Relaxed structures: TiTcPtAl

In TiTcPtAl, every Pt atom was replaced by Ni or Pd. Each began in the structure of TiTcPtAl, and the atoms and the lattice relaxed within its symmetry.

TiTcPtAl (F-43m), relaxed in PBEsol (VASP):
{"group": "F-43m", "cell": {"a": 6.098}, "sites": [["Al", "4b", 0, 0, 0.5], ["Pt", "4d", 0.25, 0.25, 0.75], ["Tc", "4c", 0.25, 0.25, 0.25], ["Ti", "4a", 0, 0, 0]]}

TiTcPtAl (F-43m), relaxed in WC (Quantum ESPRESSO):
{"group": "F-43m", "cell": {"a": 6.109}, "sites": [["Al", "4b", 0, 0, 0.5], ["Pt", "4d", 0.25, 0.25, 0.75], ["Tc", "4c", 0.25, 0.25, 0.25], ["Ti", "4a", 0, 0, 0]]}

TiTcPtAl (F-43m), relaxed in MS2 (VASP):
{"group": "F-43m", "cell": {"a": 6.114}, "sites": [["Al", "4b", 0, 0, 0.5], ["Pt", "4d", 0.25, 0.25, 0.75], ["Tc", "4c", 0.25, 0.25, 0.25], ["Ti", "4a", 0, 0, 0]]}

TiTcPtAl (F-43m), relaxed in vdW-DF2 (SIESTA):
{"group": "F-43m", "cell": {"a": 6.304}, "sites": [["Al", "4b", 0, 0, 0.5], ["Pt", "4d", 0.25, 0.25, 0.75], ["Tc", "4c", 0.25, 0.25, 0.25], ["Ti", "4a", 0, 0, 0]]}

TiTcNiAl (F-43m), relaxed in PBEsol (VASP):
{"group": "F-43m", "cell": {"a": 5.96}, "sites": [["Al", "4b", 0, 0, 0.5], ["Ni", "4d", 0.25, 0.25, 0.75], ["Tc", "4c", 0.25, 0.25, 0.25], ["Ti", "4a", 0, 0, 0]]}

TiTcNiAl (F-43m), relaxed in WC (Quantum ESPRESSO):
{"group": "F-43m", "cell": {"a": 5.967}, "sites": [["Al", "4b", 0, 0, 0.5], ["Ni", "4d", 0.25, 0.25, 0.75], ["Tc", "4c", 0.25, 0.25, 0.25], ["Ti", "4a", 0, 0, 0]]}

TiTcNiAl (F-43m), relaxed in MS2 (VASP):
{"group": "F-43m", "cell": {"a": 5.978}, "sites": [["Al", "4b", 0, 0, 0.5], ["Ni", "4d", 0.25, 0.25, 0.75], ["Tc", "4c", 0.25, 0.25, 0.25], ["Ti", "4a", 0, 0, 0]]}

TiTcPdAl (F-43m), relaxed in PBEsol (VASP):
{"group": "F-43m", "cell": {"a": 6.099}, "sites": [["Al", "4b", 0, 0, 0.5], ["Pd", "4d", 0.25, 0.25, 0.75], ["Tc", "4c", 0.25, 0.25, 0.25], ["Ti", "4a", 0, 0, 0]]}

TiTcPdAl (F-43m), relaxed in WC (Quantum ESPRESSO):
{"group": "F-43m", "cell": {"a": 6.11}, "sites": [["Al", "4b", 0, 0, 0.5], ["Pd", "4d", 0.25, 0.25, 0.75], ["Tc", "4c", 0.25, 0.25, 0.25], ["Ti", "4a", 0, 0, 0]]}

TiTcPdAl (F-43m), relaxed in MS2 (VASP):
{"group": "F-43m", "cell": {"a": 6.12}, "sites": [["Al", "4b", 0, 0, 0.5], ["Pd", "4d", 0.25, 0.25, 0.75], ["Tc", "4c", 0.25, 0.25, 0.25], ["Ti", "4a", 0, 0, 0]]}

TiTcPdAl (F-43m), relaxed in vdW-DF2 (SIESTA):
{"group": "F-43m", "cell": {"a": 6.317}, "sites": [["Al", "4b", 0, 0, 0.5], ["Pd", "4d", 0.25, 0.25, 0.75], ["Tc", "4c", 0.25, 0.25, 0.25], ["Ti", "4a", 0, 0, 0]]}

TiTcNiAl (F-43m), held on the lattice of TiTcPtAl, spin-polarized, relaxed in r2SCAN (VASP):
{"group": "F-43m", "cell": {"a": 6.131}, "sites": [["Al", "4b", 0, 0, 0.5], ["Ni", "4d", 0.25, 0.25, 0.75], ["Tc", "4c", 0.25, 0.25, 0.25], ["Ti", "4a", 0, 0, 0]]}

TiTcNiAl (F-43m), held on the lattice of TiTcPtAl, spin-polarized, relaxed in PBEsol (VASP):
{"group": "F-43m", "cell": {"a": 6.098}, "sites": [["Al", "4b", 0, 0, 0.5], ["Ni", "4d", 0.25, 0.25, 0.75], ["Tc", "4c", 0.25, 0.25, 0.25], ["Ti", "4a", 0, 0, 0]]}

TiTcNiAl (F-43m), held on the lattice of TiTcPtAl, spin-polarized, relaxed in WC (Quantum ESPRESSO):
{"group": "F-43m", "cell": {"a": 6.109}, "sites": [["Al", "4b", 0, 0, 0.5], ["Ni", "4d", 0.25, 0.25, 0.75], ["Tc", "4c", 0.25, 0.25, 0.25], ["Ti", "4a", 0, 0, 0]]}

TiTcNiAl (F-43m), held on the lattice of TiTcPtAl, spin-polarized, relaxed in MS2 (VASP):
{"group": "F-43m", "cell": {"a": 6.114}, "sites": [["Al", "4b", 0, 0, 0.5], ["Ni", "4d", 0.25, 0.25, 0.75], ["Tc", "4c", 0.25, 0.25, 0.25], ["Ti", "4a", 0, 0, 0]]}
